Relaxed structures: V3WC4

The amount of B in V3WC4 was varied, by putting it in place of one C atom (next to 6 V) in cells of 32, 16 and 8 atoms. In each cell the atoms and the lattice relaxed.

B substituting for C (next to 6 V) in V3WC4 (Pm-3m), 6.25% B, relaxed in PBEsol (VASP):
{"group": "Im-3m", "cell": {"a": 8.395}, "sites": [["B", "2a", 0, 0, 0], ["C", "6b", 0, 0, 0.5], ["C", "24h", 0, 0.2496, 0.2496], ["V", "12d", 0, 0.25, 0.5], ["V", "12e", 0, 0, 0.2579], ["W", "8c", 0.25, 0.25, 0.25]]}

B substituting for C (next to 6 V) in V3WC4 (Pm-3m), 12.5% B, relaxed in PBEsol (VASP):
{"group": "Fm-3m", "cell": {"a": 8.408}, "sites": [["B", "4a", 0, 0, 0], ["C", "4b", 0, 0, 0.5], ["C", "24d", 0, 0.25, 0.25], ["V", "24e", 0, 0, 0.2579], ["W", "8c", 0.25, 0.25, 0.25]]}

B substituting for C (next to 6 V) in V3WC4 (Pm-3m), 25% B, relaxed in PBEsol (VASP):
{"group": "Pm-3m", "cell": {"a": 4.214}, "sites": [["B", "1b", 0.5, 0.5, 0.5], ["C", "3d", 0, 0, 0.5], ["V", "3c", 0, 0.5, 0.5], ["W", "1a", 0, 0, 0]]}
